V2Pd5Au (I4/mmm)

V2Pd5Au was built from VPd3 (Pm-3m) by replacing 16.7% of the Pd by Au in an ordered pattern.

How was it computed?
Our DFT code relaxed the cell in r2SCAN, with our DFT code's soft PAW datasets, plane waves to 500 eV, Gaussian smearing of 0.1 eV. That geometry also served for the hybrid HSE06 (our DFT code). A copy was also relaxed with PBEsol (our DFT code).

Computing times, on virtual CPUs of a shared AMD EPYC server
Method | k-points | One run
r2SCAN (our DFT code) | 9×9×9 | 2.4 min on 1 CPU
r2SCAN (GPAW) | 9×9×9 | not given
PBEsol (our DFT code) | 9×9×9 | 88 s on 1 CPU
r2SCAN (our DFT code, second run) | 9×9×9 | 2.2 min on 1 CPU
HSE06 (our DFT code) | 7×7×7 | 56 s on 12 CPUs
HSEsol (our DFT code) | 7×7×7 | 60 s on 12 CPUs
PBEsol+DMFT (w2dynamics) | 8×8×8 | not given
One run is the wall time to compute the 8-atom cell from scratch, at fixed geometry with those k-points, plus any analysis of its bands, orbitals and charges, which differs between methods. DMFT's k-points and times are for primitive cells, which can have fewer atoms, and one run covers its bands and all the iterations of its loop.

r2SCAN tends to overstate a metal's moments. HSE06 tends to make a metal's bands too wide and its moments too large, so a GGA is often nearer to measurement. The density of states is a broadened average over interpolated bands, and can be 20% or more from the value at the Fermi level itself. Bulk V2Pd5Au was computed with parallel spins. At its relaxed geometry under PBEsol, the lower of two antiparallel starts ends about 20 meV per magnetic atom lower, so the moment, gap and stability given are not the ground state's.

Where are the atoms?
The crystal is tetragonal, I4/mmm (No. 139), with a = 5.565 Å, c = 7.741 Å. Its sites are V 4c (0, 1/2, 0); Au 2b (0, 0, 1/2); Pd 2a (0, 0, 0), 8f (1/4, 1/4, 1/4).

What is known of its stability?
At 0 K, PBEsol finds no imaginary vibration at the zone centre, though the machine-learned potential SevenNet-0 finds it unstable, with imaginary vibration at the zone centre (down to 57i cm⁻¹). Its r2SCAN energy of mixing from VPd3 and VAu3 in the Pm-3m structure is −35 meV/atom.

What does the calculation predict?
Formation energy (eV/atom): r2SCAN gives −0.262, PBEsol gives −0.203
Spin moment per atom (μB): r2SCAN gives 0.45, HSE06 gives 0.48, PBEsol gives 0.42
Volume per atom (Å³): r2SCAN gives 14.98, PBEsol gives 14.50
Density of states within 0.4 eV of E_F (states/eV per atom): r2SCAN gives 0.67, HSE06 gives 0.25, PBEsol gives 0.99

It has no band gap in r2SCAN, and the states at the Fermi level are mainly V d and Pd d. It has none in HSE06 or HSEsol either. Dynamical mean-field theory (PBEsol+DMFT in w2dynamics; U = 5.1 eV and J = 0.7 eV on Pd d; U = 4.9 eV and J = 0.64 eV on V d) describes the paramagnet at 600 K. Such results depend on U and J. The paramagnet is a metal whose carriers scatter strongly off the large moments of V, so no mass enhancement is given. It has unscreened d moments of up to 2.2 μB.